Relaxed structures: HfGe3Si2N8

One point defect at a time was put into HfGe3Si2N8: N vacancy (next to 2 Ge, 1 Hf and 1 Si); Si vacancy (6-fold site); Hf-on-Ge antisite. The perfect cell has 28 atoms. Its lattice was held, and the atoms relaxed.

A neutral N vacancy (next to 2 Ge, 1 Hf and 1 Si) in HfGe3Si2N8 (R3m), 28-atom cell, relaxed in r2SCAN:
27
Lattice="-5.8393 0 0 -2.9196 5.057 0 0 -3.3713 -9.4581" pbc="T T T"
N -5.86 0.012 -8.956
N -4.573 -2.634 -8.879
N -1.289 -2.627 -8.931
N -2.925 0.22 -8.879
Hf -2.926 -1.682 -8.24
Si -2.937 1.696 -7.719
Si -5.909 0.04 -7.129
N -5.932 -1.713 -6.57
N -4.402 0.936 -6.57
N -7.44 0.924 -6.484
N -2.965 -1.659 -6.262
Ge -4.423 2.553 -5.349
Ge -2.979 -0.019 -5.224
Ge -7.312 2.589 -5.224
N -2.966 1.712 -4.161
N -1.594 -0.952 -4.092
N -5.812 1.856 -4.092
Hf -5.595 -0.141 -3.655
Si -5.642 3.258 -2.928
Si -2.885 1.666 -2.396
N -2.947 -0.103 -1.85
N -4.408 2.545 -1.759
N -7.223 2.604 -1.85
N -5.831 -0.005 -1.663
Ge -5.832 1.655 -0.585
Ge -7.314 4.223 -0.606
Ge -4.349 4.223 -0.585

A neutral N vacancy (next to 2 Ge, 1 Hf and 1 Si) in HfGe3Si2N8 (R3m), 28-atom cell, relaxed in PBEsol:
27
Lattice="-5.845 0 0 -2.9225 5.0619 0 0 -3.3746 -9.4687" pbc="T T T"
N -5.864 0.011 -8.964
N -4.576 -2.636 -8.884
N -1.294 -2.627 -8.932
N -2.928 0.219 -8.884
Hf -2.931 -1.682 -8.253
Si -2.938 1.696 -7.722
Si -5.909 0.037 -7.136
N -5.924 -1.721 -6.573
N -4.394 0.929 -6.573
N -7.441 0.922 -6.494
N -2.963 -1.664 -6.275
Ge -4.422 2.553 -5.35
Ge -2.98 -0.017 -5.238
Ge -7.32 2.589 -5.238
N -2.966 1.713 -4.171
N -1.594 -0.948 -4.092
N -5.821 1.854 -4.092
Hf -5.611 -0.135 -3.654
Si -5.663 3.27 -2.93
Si -2.889 1.668 -2.4
N -2.956 -0.104 -1.859
N -7.232 2.612 -1.859
N -4.413 2.548 -1.763
N -5.845 0 -1.668
Ge -5.837 1.66 -0.585
Ge -7.322 4.228 -0.607
Ge -4.357 4.225 -0.585

A neutral Si vacancy (6-fold site) in HfGe3Si2N8 (R3m), 28-atom cell, spin-polarized, relaxed in r2SCAN:
27
Lattice="-5.8393 0 0 -2.9196 5.057 0 0 -3.3713 -9.4581" pbc="T T T"
N -4.587 -2.648 -8.855
N -1.252 -2.648 -8.855
N -5.839 0 -8.93
N -2.92 0.24 -8.855
Hf -2.92 -1.686 -8.353
Si -2.92 1.686 -7.729
Si -5.839 0 -7.111
N -5.839 -1.764 -6.532
N -7.367 0.882 -6.532
N -4.312 0.882 -6.532
N -2.92 -1.686 -6.372
Ge -2.92 -0.026 -5.329
Ge -7.276 2.542 -5.329
Ge -4.402 2.542 -5.329
N -4.258 -0.913 -4.292
N -1.582 -0.913 -4.292
N -5.839 1.826 -4.292
N -2.92 1.686 -4.183
Hf -5.839 0 -3.504
Si -2.92 1.686 -2.361
N -2.92 0.068 -1.625
N -7.358 2.495 -1.625
N -4.321 2.495 -1.625
N -5.839 0 -1.549
Ge -5.839 1.68 -0.595
Ge -7.304 4.217 -0.595
Ge -4.375 4.217 -0.595

A neutral Si vacancy (6-fold site) in HfGe3Si2N8 (R3m), 28-atom cell, spin-polarized, relaxed in PBEsol (doubtful):
27
Lattice="-5.845 0 0 -2.9225 5.0619 0 0 -3.3746 -9.4687" pbc="T T T"
N -5.845 0 -8.915
N -4.622 -2.668 -8.83
N -1.223 -2.668 -8.83
N -2.922 0.275 -8.83
Hf -2.922 -1.687 -8.493
Si -2.922 1.687 -7.688
Si -5.845 0 -7.112
N -5.845 -1.776 -6.543
N -2.922 -1.687 -6.471
N -7.383 0.888 -6.543
N -4.307 0.888 -6.543
Ge -2.922 -0.04 -5.343
Ge -7.271 2.551 -5.343
Ge -4.418 2.551 -5.343
N -4.267 -0.911 -4.327
N -1.578 -0.911 -4.327
N -5.845 1.822 -4.327
N -2.922 1.687 -4.149
Hf -5.845 0 -3.561
Si -2.922 1.687 -2.317
N -5.845 0 -1.574
N -2.922 0.091 -1.539
N -7.385 2.486 -1.539
N -4.305 2.486 -1.539
Ge -5.845 1.691 -0.633
Ge -7.303 4.216 -0.633
Ge -4.387 4.216 -0.633

A neutral Hf-on-Ge antisite in HfGe3Si2N8 (R3m), 28-atom cell, relaxed in r2SCAN:
28
Lattice="-5.8393 0 0 -2.9196 5.057 0 0 -3.3713 -9.4581" pbc="T T T"
N -2.92 0.216 -8.882
N -4.535 -2.689 -8.806
N -1.304 -2.689 -8.806
N -5.839 0.077 -8.826
Hf -2.92 -1.698 -8.258
Si -2.92 1.668 -7.711
Si -5.839 0.022 -7.066
N -5.839 -1.764 -6.507
N -7.376 0.865 -6.492
N -4.303 0.865 -6.492
N -2.92 -1.701 -6.299
Ge -2.92 -0.016 -5.323
Ge -7.29 2.531 -5.313
Ge -4.389 2.531 -5.313
N -4.189 -0.94 -4.164
N -1.651 -0.94 -4.164
N -2.92 1.673 -4.225
N -5.839 1.911 -4.146
Hf -5.839 -0.008 -3.564
Si -5.839 3.397 -3.052
Si -2.92 1.714 -2.44
N -7.31 2.57 -1.889
N -4.368 2.57 -1.889
N -2.92 -0.118 -1.787
N -5.839 -0.087 -1.608
Hf -5.839 1.77 -0.621
Ge -7.326 4.249 -0.568
Ge -4.352 4.249 -0.568

A neutral Hf-on-Ge antisite in HfGe3Si2N8 (R3m), 28-atom cell, relaxed in PBEsol:
28
Lattice="-5.845 0 0 -2.9225 5.0619 0 0 -3.3746 -9.4687" pbc="T T T"
N -2.922 0.219 -8.89
N -4.538 -2.685 -8.816
N -1.307 -2.685 -8.816
N -5.845 0.076 -8.835
Hf -2.922 -1.695 -8.269
Si -2.922 1.675 -7.714
Si -5.845 0.023 -7.07
N -5.845 -1.768 -6.519
N -7.385 0.867 -6.504
N -4.305 0.867 -6.504
N -2.922 -1.703 -6.309
Ge -2.922 -0.015 -5.33
Ge -7.298 2.532 -5.319
Ge -4.392 2.532 -5.319
N -4.196 -0.94 -4.165
N -1.649 -0.94 -4.165
N -2.922 1.672 -4.232
N -5.845 1.91 -4.149
Hf -5.845 -0.007 -3.564
Si -5.845 3.395 -3.048
Si -2.922 1.708 -2.444
N -7.314 2.566 -1.896
N -4.376 2.566 -1.896
N -2.922 -0.123 -1.792
N -5.845 -0.085 -1.609
Hf -5.845 1.779 -0.622
Ge -7.331 4.255 -0.567
Ge -4.359 4.255 -0.567
